Computed properties of PdCo2PtGe2 (Amm2)

This crystal was built from PdCo2NiGe2 (P-6m2; itself made from Co2Ge by substitution) by replacing Ni by Pt.

Method
The geometry is from PBEsol (420 eV cutoff) under symmetry constraints. Single-point runs followed with the hybrid HSE06. Values from the machine-learned potential MACE-MPA-0 follow a separate relaxation.

Computing times, on virtual CPUs of a shared Intel Xeon server
Method | k-points | One run
PBEsol | 7×6×5 | 4.9 min on 2 CPUs
r2SCAN | 7×6×5 | 2.6 min on 6 CPUs
HSE06 | 7×6×5 | 5.8 min on 16 CPUs
HSE12s | 7×6×5 | 7.2 min on 16 CPUs
MACE-MPA-0 | n/a | under 1 s on 1 CPU
PBEsol+DMFT (w2dynamics) | 10×10×8 | not given
One run is the wall time to compute the 12-atom cell from scratch, at fixed geometry with those k-points, plus any analysis of its bands, orbitals and charges, which differs between methods. DMFT's k-points and times are for primitive cells, which can have fewer atoms, and one run covers its bands and all the iterations of its loop.

A machine-learned potential finds that this structure, once disturbed, distorts and gains at least 71 meV per atom. HSE06 tends to make a metal's bands too wide and its moments too large, so a GGA is often nearer to measurement. The density of states is a broadened average over interpolated bands, and can be 20% or more from the value at the Fermi level itself. Bulk PdCo2PtGe2 was computed with one antiparallel order, which can lower its symmetry. At its relaxed geometry under PBEsol, the parallel order ends about 20 meV per magnetic atom higher, and no other order was tried. The k-mesh alone can make changes of about 3% in the density of states, so its trend here is hardly resolved.

Structure
The crystal is orthorhombic (Amm2). Its 12-atom cell in POSCAR format:
PdCo2PtGe2
1.0
-4.4415 0 0
0 0 -5.1714
0 -6.9965 0
Co Pt Ge Pd
4 2 4 2
Direct
0 0.7467 0.999
0 0.2533 0.999
0.5 0.7467 0.499
0.5 0.2533 0.499
0.5 0 0.8559
0 0 0.3559
0 0 0.6997
0.5 0.5 0.8016
0.5 0 0.1997
0 0.5 0.3016
0 0.5 0.6449
0.5 0.5 0.1449

Properties
Property | Method and value
Formation energy (eV/atom) | PBEsol gives −0.161, MACE-MPA-0 gives −0.146
Volume per atom (Å³) | PBEsol gives 13.39, MACE-MPA-0 gives 13.82
Density of states within 0.4 eV of E_F (states/eV per atom) | PBEsol gives 0.77, HSE06 gives 0.27

It has no band gap in PBEsol, and the states at the Fermi level are mainly Co d. It has none in HSE06 or HSE12s either. Dynamical mean-field theory (PBEsol+DMFT in w2dynamics; U = 7.3 eV and J = 0.88 eV on Co d; U = 5.1 eV and J = 0.7 eV on Pd d) describes the paramagnet at 600 K. Such results depend on U and J. The paramagnet is a Fermi liquid. It has a mass enhancement of 2.4 and unscreened d moments of up to 0.8 μB.

Stability
At 0 K, MACE-MPA-0 finds it unstable against strain.